Relaxed structures: Zr5CN4

Hydrostatic pressure was applied to Zr5CN4. The atoms and the lattice relaxed at each pressure.

Zr5CN4 (R-3m), at 2 GPa, relaxed in PBEsol (VASP):
{"group": "R-3m", "cell": {"a": 3.234, "c": 39.487}, "sites": [["C", "3b", 0, 0, 0.5], ["N", "6c", 0, 0, 0.0987], ["N", "6c", 0, 0, 0.3001], ["Zr", "3a", 0, 0, 0], ["Zr", "6c", 0, 0, 0.2001], ["Zr", "6c", 0, 0, 0.3993]]}

Zr5CN4 (R-3m), at 4 GPa, relaxed in PBEsol (VASP):
{"group": "R-3m", "cell": {"a": 3.226, "c": 39.389}, "sites": [["C", "3b", 0, 0, 0.5], ["N", "6c", 0, 0, 0.0987], ["N", "6c", 0, 0, 0.3001], ["Zr", "3a", 0, 0, 0], ["Zr", "6c", 0, 0, 0.2001], ["Zr", "6c", 0, 0, 0.3993]]}

Zr5CN4 (R-3m), at 6 GPa, relaxed in PBEsol (VASP):
{"group": "R-3m", "cell": {"a": 3.218, "c": 39.295}, "sites": [["C", "3b", 0, 0, 0.5], ["N", "6c", 0, 0, 0.0987], ["N", "6c", 0, 0, 0.3001], ["Zr", "3a", 0, 0, 0], ["Zr", "6c", 0, 0, 0.2001], ["Zr", "6c", 0, 0, 0.3993]]}
